Relaxed structures: TlNbGe2

In TlNbGe2, every Ge atom was replaced by Si or Sn. Each began in the structure of TlNbGe2, and the atoms and the lattice relaxed within its symmetry.

TlNbGe2 (P63mc), unstable to distortion according to a learned potential, relaxed in PBE (VASP):
{"group": "P6_3mc", "cell": {"a": 3.492, "c": 16.638}, "sites": [["Ge", "2a", 0, 0, 0.4092], ["Ge", "2b", "1/3", "2/3", 0.3126], ["Nb", "2b", "1/3", "2/3", 0.5078], ["Tl", "2a", 0, 0, 0.1464]]}

TlNbSn2 (P63mc), held on the lattice of TlNbGe2, relaxed in PBE (VASP):
{"group": "P6_3mc", "cell": {"a": 3.491, "c": 16.647}, "sites": [["Nb", "2b", "1/3", "2/3", 0.5271], ["Sn", "2a", 0, 0, 0.4139], ["Sn", "2b", "1/3", "2/3", 0.2858], ["Tl", "2a", 0, 0, 0.1492]]}
